Relaxed structures: NiCu3Al2

The amount of Pt in NiCu3Al2 was varied, by putting it in place of one Ni atom (next to 6 Cu and 6 Ni) in cells of 36 and 24 atoms. In each cell the atoms and the lattice relaxed.

NiCu3Al2 (P3m1), relaxed in PBEsol:
{"group": "P3m1", "cell": {"a": 2.657, "c": 24.325}, "sites": [["Al", "1a", 0, 0, 0.4936], ["Al", "1a", 0, 0, 0.8423], ["Al", "1c", "2/3", "1/3", 0.2436], ["Al", "1c", "2/3", "1/3", 0.5909], ["Cu", "1a", 0, 0, 0.0003], ["Cu", "1a", 0, 0, 0.1602], ["Cu", "1a", 0, 0, 0.3271], ["Cu", "1a", 0, 0, 0.6749], ["Cu", "1b", "1/3", "2/3", 0.4099], ["Cu", "1b", "1/3", "2/3", 0.7577], ["Ni", "1b", "1/3", "2/3", 0.0797], ["Ni", "1c", "2/3", "1/3", 0.9197]]}

Pt substituting for Ni (next to 6 Cu and 6 Ni) in NiCu3Al2 (P3m1), 16.7% Pt, spin-polarized, relaxed in PBEsol:
{"group": "P31m", "cell": {"a": 4.617, "c": 24.425}, "sites": [["Al", "3c", 0, 0.3328, 0.2459], ["Al", "3c", 0, 0.3334, 0.5906], ["Al", "3c", 0, 0.6664, 0.8406], ["Al", "3c", 0, 0.6667, 0.4941], ["Cu", "1a", 0, 0, 0.4108], ["Cu", "1a", 0, 0, 0.7565], ["Cu", "2b", "1/3", "2/3", 0.4111], ["Cu", "2b", "1/3", "2/3", 0.7566], ["Cu", "3c", 0, 0.6576, 0.9976], ["Cu", "3c", 0, 0.6586, 0.1633], ["Cu", "3c", 0, 0.6658, 0.3287], ["Cu", "3c", 0, 0.6666, 0.6742], ["Ni", "2b", "1/3", "2/3", 0.0799], ["Ni", "3c", 0, 0.332, 0.9175], ["Pt", "1a", 0, 0, 0.0799]]}

Pt substituting for Ni (next to 6 Cu and 6 Ni) in NiCu3Al2 (P3m1), 25% Pt, spin-polarized, relaxed in PBEsol:
24
Lattice="2.6783 0 0 -1.3391 2.3195 0 0 0 48.8193" pbc="T T T"
Pt 0 1.546 1.954
Cu 0 0 4.129
Al 1.339 0.773 6.133
Cu 0 0 8.147
Cu 0 1.546 10.151
Al 0 0 12.173
Al 1.339 0.773 14.527
Cu 0 0 16.557
Cu 0 1.546 18.562
Al 0 0 20.612
Ni 1.339 0.773 22.484
Cu 0 0 24.435
Ni 0 1.546 26.356
Cu 0 0 28.303
Al 1.339 0.773 30.32
Cu 0 0 32.34
Cu 0 1.546 34.343
Al 0 0 36.366
Al 1.339 0.773 38.723
Cu 0 0 40.753
Cu 0 1.546 42.758
Al 0 0 44.809
Ni 1.339 0.773 46.682
Cu 0 0 48.624
